Relaxed structures: LiPbSb

In LiPbSb, every Sb atom was replaced by P, As or Bi. Each began in the structure of LiPbSb, and the atoms and the lattice relaxed within its symmetry.

LiPbSb (P4/nmm), relaxed in r2SCAN (VASP):
{"group": "P4/nmm", "origin": 2, "cell": {"a": 4.709, "c": 7.01}, "sites": [["Li", "2a", 0.25, 0.75, 0], ["Pb", "2c", 0.25, 0.25, 0.6737], ["Sb", "2c", 0.25, 0.25, 0.2397]]}

LiPbSb (P4/nmm), relaxed in mBEEF (VASP):
{"group": "P4/nmm", "origin": 2, "cell": {"a": 4.658, "c": 6.852}, "sites": [["Li", "2a", 0.25, 0.75, 0], ["Pb", "2c", 0.25, 0.25, 0.6834], ["Sb", "2c", 0.25, 0.25, 0.2415]]}

LiPbP (P4/nmm), relaxed in r2SCAN (VASP):
{"group": "P4/nmm", "origin": 2, "cell": {"a": 4.371, "c": 6.476}, "sites": [["Li", "2a", 0.25, 0.75, 0], ["P", "2c", 0.25, 0.25, 0.2337], ["Pb", "2c", 0.25, 0.25, 0.6636]]}

LiPbP (P4/nmm), relaxed in mBEEF (VASP):
{"group": "P4/nmm", "origin": 2, "cell": {"a": 4.347, "c": 6.429}, "sites": [["Li", "2a", 0.25, 0.75, 0], ["P", "2c", 0.25, 0.25, 0.2314], ["Pb", "2c", 0.25, 0.25, 0.6653]]}

LiPbAs (P4/nmm), relaxed in r2SCAN (VASP):
{"group": "P4/nmm", "origin": 2, "cell": {"a": 4.466, "c": 6.651}, "sites": [["As", "2c", 0.25, 0.25, 0.2333], ["Li", "2a", 0.25, 0.75, 0], ["Pb", "2c", 0.25, 0.25, 0.6655]]}

LiPbAs (P4/nmm), relaxed in mBEEF (VASP):
{"group": "P4/nmm", "origin": 2, "cell": {"a": 4.442, "c": 6.569}, "sites": [["As", "2c", 0.25, 0.25, 0.2329], ["Li", "2a", 0.25, 0.75, 0], ["Pb", "2c", 0.25, 0.25, 0.6683]]}

LiPbBi (P4/nmm), relaxed in r2SCAN (VASP):
{"group": "P4/nmm", "origin": 2, "cell": {"a": 4.802, "c": 7.094}, "sites": [["Bi", "2c", 0.25, 0.25, 0.2408], ["Li", "2a", 0.25, 0.75, 0], ["Pb", "2c", 0.25, 0.25, 0.6807]]}

LiPbBi (P4/nmm), relaxed in mBEEF (VASP):
{"group": "P4/nmm", "origin": 2, "cell": {"a": 4.763, "c": 6.863}, "sites": [["Bi", "2c", 0.25, 0.25, 0.2488], ["Li", "2a", 0.25, 0.75, 0], ["Pb", "2c", 0.25, 0.25, 0.7095]]}

LiPbBi (P4/nmm), held on the lattice of LiPbSb, relaxed in PBEsol (VASP):
{"group": "P4/nmm", "origin": 2, "cell": {"a": 4.659, "c": 6.903}, "sites": [["Bi", "2c", 0.25, 0.25, 0.2436], ["Li", "2a", 0.25, 0.75, 0], ["Pb", "2c", 0.25, 0.25, 0.6918]]}

LiPbBi (P4/nmm), held on the lattice of LiPbSb, relaxed in r2SCAN (VASP):
{"group": "P4/nmm", "origin": 2, "cell": {"a": 4.709, "c": 7.011}, "sites": [["Bi", "2c", 0.25, 0.25, 0.2401], ["Li", "2a", 0.25, 0.75, 0], ["Pb", "2c", 0.25, 0.25, 0.6824]]}

LiPbBi (P4/nmm), held on the lattice of LiPbSb, relaxed in mBEEF (VASP):
{"group": "P4/nmm", "origin": 2, "cell": {"a": 4.657, "c": 6.854}, "sites": [["Bi", "2c", 0.25, 0.25, 0.2493], ["Li", "2a", 0.25, 0.75, 0], ["Pb", "2c", 0.25, 0.25, 0.7046]]}
